Relaxed structures: Mg3Zn5S5Se3

One point defect at a time was put into Mg3Zn5S5Se3: Zn vacancy (site 1 of 5); Se vacancy (site 1 of 3). The perfect cell has 64 atoms. Its lattice was held, and the atoms relaxed.

Mg3Zn5S5Se3 (P3m1), relaxed in PBEsol:
{"group": "P3m1", "cell": {"a": 3.939, "c": 25.744}, "sites": [["Mg", "1a", 0, 0, 0.5017], ["Mg", "1b", "1/3", "2/3", 0.747], ["Mg", "1c", "2/3", "1/3", 0.8746], ["S", "1a", 0, 0, 0.597], ["S", "1b", "1/3", "2/3", 0.4695], ["S", "1b", "1/3", "2/3", 0.842], ["S", "1c", "2/3", "1/3", 0.7147], ["S", "1c", "2/3", "1/3", 0.9699], ["Se", "1a", 0, 0, 0.0918], ["Se", "1b", "1/3", "2/3", 0.2189], ["Se", "1c", "2/3", "1/3", 0.3465], ["Zn", "1a", 0, 0, 0.997], ["Zn", "1b", "1/3", "2/3", 0.1243], ["Zn", "1b", "1/3", "2/3", 0.3795], ["Zn", "1c", "2/3", "1/3", 0.2517], ["Zn", "1c", "2/3", "1/3", 0.6245]]}

A neutral Zn vacancy (site 1 of 5) in Mg3Zn5S5Se3 (P3m1), 64-atom cell, relaxed in r2SCAN:
{"group": "P3m1", "cell": {"a": 7.915, "c": 25.848}, "sites": [["Mg", "1a", 0, 0, 0.7475], ["Mg", "1b", "1/3", "2/3", 0.5018], ["Mg", "1c", "2/3", "1/3", 0.8743], ["Mg", "3d", 0.0001, 0.5001, 0.7475], ["Mg", "3d", 0.1666, 0.3332, 0.8747], ["Mg", "3d", 0.3336, 0.1668, 0.5019], ["S", "1a", 0, 0, 0.4702], ["S", "1a", 0, 0, 0.8422], ["S", "1b", "1/3", "2/3", 0.5967], ["S", "1c", "2/3", "1/3", 0.7154], ["S", "1c", "2/3", "1/3", 0.9693], ["S", "3d", 0.0003, 0.5002, 0.8421], ["S", "3d", 0.1666, 0.3331, 0.9697], ["S", "3d", 0.1666, 0.3333, 0.7153], ["S", "3d", 0.3335, 0.1667, 0.5968], ["S", "3d", 0.5, 0.0001, 0.4697], ["Se", "1a", 0, 0, 0.2115], ["Se", "1b", "1/3", "2/3", 0.0923], ["Se", "1c", "2/3", "1/3", 0.3459], ["Se", "3d", 0.0021, 0.5011, 0.2187], ["Se", "3d", 0.1664, 0.3328, 0.3461], ["Se", "3d", 0.3241, 0.1621, 0.0926], ["Zn", "1a", 0, 0, 0.3801], ["Zn", "1b", "1/3", "2/3", 0.9968], ["Zn", "1c", "2/3", "1/3", 0.2505], ["Zn", "1c", "2/3", "1/3", 0.6251], ["Zn", "3d", 0, 0.5, 0.3796], ["Zn", "3d", 0.1593, 0.3185, 0.2508], ["Zn", "3d", 0.1667, 0.3333, 0.625], ["Zn", "3d", 0.3347, 0.1673, 0.9984], ["Zn", "3d", 0.5029, 0.0057, 0.1234]]}

A neutral Zn vacancy (site 1 of 5) in Mg3Zn5S5Se3 (P3m1), 64-atom cell, relaxed in PBEsol:
{"group": "P3m1", "cell": {"a": 7.878, "c": 25.744}, "sites": [["Mg", "1a", 0, 0, 0.7476], ["Mg", "1b", "1/3", "2/3", 0.5015], ["Mg", "1c", "2/3", "1/3", 0.8758], ["Mg", "3d", 0, 0.5, 0.7477], ["Mg", "3d", 0.1666, 0.3332, 0.8757], ["Mg", "3d", 0.3338, 0.1669, 0.5016], ["S", "1a", 0, 0, 0.4694], ["S", "1a", 0, 0, 0.8425], ["S", "1b", "1/3", "2/3", 0.5968], ["S", "1c", "2/3", "1/3", 0.7149], ["S", "1c", "2/3", "1/3", 0.9712], ["S", "3d", 0, 0.5, 0.4688], ["S", "3d", 0.1665, 0.333, 0.9709], ["S", "3d", 0.1667, 0.3334, 0.7148], ["S", "3d", 0.3335, 0.1667, 0.5969], ["S", "3d", 0.5, 0, 0.8426], ["Se", "1a", 0, 0, 0.2093], ["Se", "1b", "1/3", "2/3", 0.0927], ["Se", "1c", "2/3", "1/3", 0.3452], ["Se", "3d", 0.0025, 0.5013, 0.2184], ["Se", "3d", 0.1662, 0.3325, 0.3453], ["Se", "3d", 0.3177, 0.1588, 0.0938], ["Zn", "1a", 0, 0, 0.3796], ["Zn", "1b", "1/3", "2/3", 0.9974], ["Zn", "1c", "2/3", "1/3", 0.2499], ["Zn", "1c", "2/3", "1/3", 0.6248], ["Zn", "3d", 0.0001, 0.5001, 0.3788], ["Zn", "3d", 0.1586, 0.3171, 0.2502], ["Zn", "3d", 0.1667, 0.3334, 0.6247], ["Zn", "3d", 0.3342, 0.1671, 0.9996], ["Zn", "3d", 0.5038, 0.0076, 0.123]]}

A neutral Se vacancy (site 1 of 3) in Mg3Zn5S5Se3 (P3m1), 64-atom cell, relaxed in r2SCAN:
63
Lattice="7.9149 0 0 -3.9575 6.8545 0 0 0 25.8475" pbc="T T T"
Zn 3.955 6.761 0.003
Zn 1.94 3.29 0.053
Zn 5.97 3.29 0.053
Se -0.002 6.773 2.394
Se 1.861 3.222 2.537
Se 6.049 3.222 2.537
Se 3.955 6.751 2.463
Zn -1.962 5.556 3.161
Zn 1.958 5.556 3.161
Zn 3.955 2.234 3.266
Zn -0.002 2.02 3.833
Se -2.056 5.739 5.619
Se 2.052 5.739 5.619
Se 3.955 2.161 5.694
Zn 1.494 1.298 6.18
Zn 6.417 1.298 6.18
Zn 3.955 4.445 6.474
Zn -0.002 5.244 6.681
Se 1.914 1.269 8.742
Se 5.997 1.269 8.742
Se 3.955 4.65 8.914
Se -0.002 4.715 8.996
Zn 3.955 2.33 9.65
Zn -2.029 5.881 9.75
Zn 2.024 5.881 9.75
Zn -0.002 2.348 9.772
S 3.955 2.333 12.014
S -0.002 2.383 12.096
S -1.998 5.814 12.092
S 1.993 5.814 12.092
Mg 3.955 0.075 12.925
Mg -2.008 3.508 12.897
Mg 2.003 3.508 12.897
Mg -0.002 0.101 12.955
S -0.002 0.037 15.414
S 3.955 0.032 15.393
S -1.987 3.457 15.376
S 1.982 3.457 15.376
Zn 1.982 1.174 16.142
Zn 5.929 1.174 16.142
Zn -0.002 4.594 16.124
Zn 3.955 4.595 16.136
S 1.982 1.139 18.487
S 5.929 1.139 18.487
S -0.002 4.569 18.473
S 3.955 4.567 18.48
Mg -0.002 2.28 19.316
Mg 3.955 2.285 19.338
Mg -1.983 5.702 19.336
Mg 1.978 5.702 19.336
S -0.002 2.228 21.774
S 3.955 2.234 21.8
S -1.991 5.643 21.803
S 1.987 5.643 21.803
Mg 1.972 1.082 22.631
Mg 5.938 1.082 22.631
Mg -0.002 4.503 22.646
Mg 3.955 4.5 22.71
S 1.968 1.037 25.094
S 5.942 1.037 25.094
S -0.002 4.457 25.114
S 3.955 4.44 25.2
Zn -0.002 6.752 25.805

A neutral Se vacancy (site 1 of 3) in Mg3Zn5S5Se3 (P3m1), 64-atom cell, relaxed in PBEsol:
63
Lattice="7.8779 0 0 -3.9389 6.8224 0 0 0 25.7442" pbc="T T T"
Zn 3.937 6.727 0.019
Zn 1.929 3.268 0.073
Zn 5.944 3.268 0.073
Se -0.002 6.742 2.395
Se 1.843 3.195 2.545
Se 6.031 3.195 2.545
Se 3.937 6.722 2.467
Zn -1.953 5.524 3.151
Zn 1.948 5.524 3.151
Zn 3.937 2.224 3.264
Zn -0.002 2.002 3.85
Se -2.053 5.719 5.591
Se 2.049 5.719 5.591
Se 3.937 2.138 5.681
Zn 1.483 1.296 6.147
Zn 6.391 1.296 6.147
Zn 3.937 4.421 6.439
Zn -0.002 5.217 6.646
Se 1.903 1.269 8.684
Se 5.971 1.269 8.684
Se 3.937 4.633 8.866
Se -0.002 4.696 8.956
Zn 3.937 2.322 9.59
Zn -0.002 2.34 9.721
Zn -2.02 5.861 9.694
Zn 2.015 5.861 9.694
S 3.937 2.321 11.936
S -0.002 2.378 12.028
S -1.991 5.793 12.021
S 1.986 5.793 12.021
Mg -2.003 3.495 12.834
Mg 1.999 3.495 12.834
Mg -0.002 0.108 12.899
Mg 3.937 0.076 12.866
S 3.937 0.032 15.331
S -1.978 3.44 15.313
S 1.973 3.44 15.313
S -0.002 0.037 15.355
Zn -0.002 4.572 16.048
Zn 1.973 1.169 16.068
Zn 5.9 1.169 16.068
Zn 3.937 4.574 16.061
S 1.974 1.135 18.399
S 5.9 1.135 18.399
S 3.937 4.548 18.39
S -0.002 4.551 18.382
Mg -0.002 2.273 19.236
Mg 3.937 2.278 19.262
Mg -1.974 5.677 19.259
Mg 1.969 5.677 19.259
S -0.002 2.217 21.689
S 3.937 2.224 21.719
S -1.984 5.612 21.722
S 1.98 5.612 21.722
Mg 1.962 1.075 22.557
Mg 5.911 1.075 22.557
Mg -0.002 4.481 22.574
Mg 3.937 4.477 22.649
S 1.959 1.027 25.019
S 5.915 1.027 25.019
S -0.002 4.431 25.041
S 3.937 4.412 25.138
Zn -0.002 6.716 25.715
